Mg2GeSe4 (Fd-3m)

This crystal was derived from Mg2GeO4 (Fd-3m) by replacing O by Se.

Method
We optimised the atoms and lattice with plane-wave r2SCAN in VASP, keeping the symmetry. For comparison we relaxed it with the hybrid HSE06 (VASP) and PBEsol (VASP).

Computing times, on virtual CPUs of a shared Intel Xeon server
Method | k-points | One run
r2SCAN (VASP) | 5×5×5 | not given
PBEsol (VASP) | 5×5×5 | not given
TASK (GPAW) | 5×5×5 | 13 min on 4 CPUs
TASK (GPAW, second run) | 5×5×5 | 16 min on 4 CPUs
HSE06 (VASP) | 2×2×2 | not given
One run is the wall time to compute the 14-atom cell from scratch, at fixed geometry with those k-points, plus any analysis of its bands, orbitals and charges, which differs between methods. Semilocal runs correct the energies, forces and stresses of HSE06 (VASP) for a coarse k-mesh, and a single run's time leaves them out.

The HSE06 k-mesh is coarse, which can put its gap about 0.1 eV off.

Structure
The crystal is cubic (Fd-3m). Its primitive cell in POSCAR format:
Mg2GeSe4
1.0
0 5.4396 5.4396
5.4396 0 5.4396
5.4396 5.4396 0
Se Mg Ge
8 4 2
Direct
0.8721 0.8721 0.8721
0.3779 0.3779 0.3779
0.8663 0.3779 0.3779
0.3837 0.8721 0.8721
0.8721 0.8721 0.3837
0.3779 0.3779 0.8663
0.3779 0.8663 0.3779
0.8721 0.3837 0.8721
0.625 0.625 0.625
0.125 0.625 0.625
0.625 0.625 0.125
0.625 0.125 0.625
0 0 0
0.25 0.25 0.25

Mg has 6 Se at 2.69 Å; Ge has 4 Se at 2.41 Å.

Stability
At 0 K, PBEsol finds no imaginary vibration at the zone centre.

Properties
Band gap (eV): r2SCAN gives 0.00, HSE06 gives 0.19, PBEsol gives 0.00
Formation energy (eV/atom): r2SCAN gives −0.874, HSE06 gives −0.838, PBEsol gives −0.725
Volume per atom (Å³): r2SCAN gives 22.99, HSE06 gives 22.82, PBEsol gives 22.85
Bulk modulus (GPa): r2SCAN gives 62, PBEsol gives 60
Shear modulus (GPa): r2SCAN gives 29, PBEsol gives 22
Debye temperature from elasticity (K): r2SCAN gives 298, PBEsol gives 260

It has no band gap in r2SCAN. The hybrid HSEsol in the program VASP has no result, as it failed a test of convergence.